Tetragonal Ag3Zn2F7 from first principles

The starting structure is a calculated one from the Alexandria database (agm005629431).

Method
VASP relaxed the cell in r2SCAN, with PBE PAW potentials (F, Zn, Ag), a 520 eV cutoff, Gaussian smearing of 0.02 eV. That geometry also served for the hybrid HSE06 (VASP). A copy was also relaxed with PBEsol (VASP) and the machine-learned potential PET-MAD-S 1.6.

Computing times, on virtual CPUs of a shared Intel Xeon server
Method | k-points | One run
r2SCAN (VASP) | 6×6×6 | 3.4 min on 4 CPUs
PBEsol (VASP) | 6×6×6 | 4.1 min on 1 CPU
revTPSS (VASP) | 6×6×6 | 7.1 min on 2 CPUs
LMBJ (VASP) | 6×6×6 | 3.9 min on 2 CPUs
HSE06 (VASP) | 4×4×4 | 9.3 min on 16 CPUs
HSE06+BSE (VASP) | 6×6×6 | 29 min on 16 CPUs
PET-MAD-S 1.6 | n/a | under 1 s on 1 CPU
One run is the wall time to compute the 12-atom cell from scratch, at fixed geometry with those k-points, plus any analysis of its bands, orbitals and charges, which differs between methods. The time of a method with +BSE in its name includes its semilocal bands and screening, but not the run whose gap it borrows.

A machine-learned potential finds that this structure, once disturbed, distorts and gains at least 31 meV per atom.

Structure
Tetragonal, I4/mmm (No. 139), with a = 3.994 Å, c = 19.956 Å
F 2b (0, 0, 1/2), 4e (0, 0, 0.2995), 8g (0, 1/2, 0.0971)
Zn 4e (0, 0, 0.3993)
Ag 2a (0, 0, 0), 4e (0, 0, 0.1857)

Zn has 6 F at 1.99 to 2.01 Å.

Properties
Band gap (eV): r2SCAN gives 1.60, HSE06 gives 3.17, PBEsol gives 0.92
Formation energy (eV/atom): r2SCAN gives −1.852, PBEsol gives −1.534, PET-MAD-S 1.6 gives −1.871
Volume per atom (Å³): r2SCAN gives 13.26, PBEsol gives 13.21, PET-MAD-S 1.6 gives 13.18
Harmonic-mean electron mass (m_e): r2SCAN gives 0.433, PBEsol gives 0.386
Harmonic-mean hole mass (m_e): r2SCAN gives 4.09, PBEsol gives 3.60

In r2SCAN the gap is indirect; the valence edge is mainly Ag d and F p; the conduction edge is mainly Ag s. LMBJ in the program VASP disagrees on the harmonic-mean electron mass, giving 0.592 m_e. Excitons were added by the Bethe-Salpeter equation (HSE06+BSE, in VASP), on r2SCAN bands moved rigidly to the gap of HSE06. In tests, such excitons' binding energies lay 10 to 90% above those of published calculations. The ions are held still. In a polar crystal their screening weakens the real binding, at times severalfold if it is well under 1 eV. The equation's k-mesh and limited bands can put its refractive index 5% off, or 10% near the absorption edge. HSE06's gap is often 1 to 3 eV too narrow in a wide-gap crystal, and about 1 eV in a thin film, which puts the excitons too low by as much, and an index up to 15% too high. In HSE06+BSE, the lowest direct exciton's binding energy is 0.95 eV and the mean refractive index at 589 nm is 1.69. The binding energy counts from the smallest direct gap, and that exciton is dark or weak.

Stability
At 0 K, PET-MAD-S 1.6 finds it unstable against strain.